Relaxed structures: TiTaSi4

Films of TiTaSi4 with (001) faces were cut to different thicknesses. Each has the bulk's composition, and bare surfaces. Indices refer to the conventional cell of the ordered crystal (P2/c). The in-plane lattice was held at the bulk's, and all atoms relaxed.

TiTaSi4 (P2/c), relaxed in PBEsol (VASP):
{"group": "P2/c", "cell": {"a": 4.759, "b": 8.564, "c": 4.761, "beta": 119.71}, "sites": [["Si", "4g", 0.1632, 0.3781, 0.0959], ["Si", "4g", 0.3432, 0.1277, 0.4128], ["Ta", "2e", 0, 0.1251, 0.75], ["Ti", "2f", 0.5, 0.3741, 0.75]]}

The (001) surface of TiTaSi4 (P2/c), 4.1 Å film, relaxed in PBEsol (VASP):
12
Lattice="4.7593 0 0 0 8.5637 0 0 0 16.4149" pbc="T T F"
Si 2.93 1.701 6.69
Si 0.532 2.659 6.759
Ti 1.718 4.948 7.102
Ta 4.05 7.968 7.15
Si 4.105 5.335 7.843
Si 1.674 7.461 7.864
Si 0.726 1.102 8.55
Si 3.054 3.228 8.572
Ta 3.11 0.596 9.265
Ti 0.682 3.615 9.313
Si 1.868 5.905 9.656
Si 4.23 6.863 9.725

The (001) surface of TiTaSi4 (P2/c), 6.2 Å film, relaxed in PBEsol (VASP):
18
Lattice="4.7593 0 0 0 8.5637 0 0 0 18.4828" pbc="T T F"
Si 3.091 1.255 6.481
Si 0.597 3.12 6.559
Ti 1.713 5.29 7.288
Ta 4.088 7.578 7.369
Si 0.685 1.103 7.834
Si 2.988 3.215 7.869
Si 4.116 5.286 8.424
Si 1.701 7.476 8.492
Ta 2.99 1.026 9.241
Ti 0.61 3.227 9.241
Si 4.28 7.476 9.99
Si 1.864 5.286 10.059
Si 0.536 1.103 10.648
Si 2.992 3.215 10.614
Ta 1.892 7.578 11.113
Ti 4.267 5.29 11.195
Si 0.623 3.12 11.923
Si 2.889 1.255 12.002

The (001) surface of TiTaSi4 (P2/c), 8.3 Å film, relaxed in PBEsol (VASP):
24
Lattice="4.7593 0 0 0 8.5637 0 0 0 20.5507" pbc="T T F"
Si 2.792 0.987 6.627
Si 0.443 3.383 6.704
Ti 1.836 5.416 7.137
Ta 4.182 7.507 7.219
Si 0.58 1.161 7.812
Si 2.918 3.185 7.793
Si 4.2 5.279 8.386
Si 1.785 7.526 8.423
Ta 2.956 1.107 9.329
Ti 0.567 3.19 9.338
Si 1.883 5.324 9.795
Si 4.266 7.487 9.829
Si 0.535 1.077 10.722
Si 2.918 3.239 10.755
Ti 4.234 5.374 11.213
Ta 1.845 7.457 11.222
Si 3.016 1.038 12.128
Si 0.601 3.285 12.165
Si 4.221 7.403 12.738
Si 1.883 5.379 12.758
Ta 0.619 1.056 13.332
Ti 2.965 3.147 13.414
Si 4.358 5.181 13.847
Si 2.009 7.576 13.924
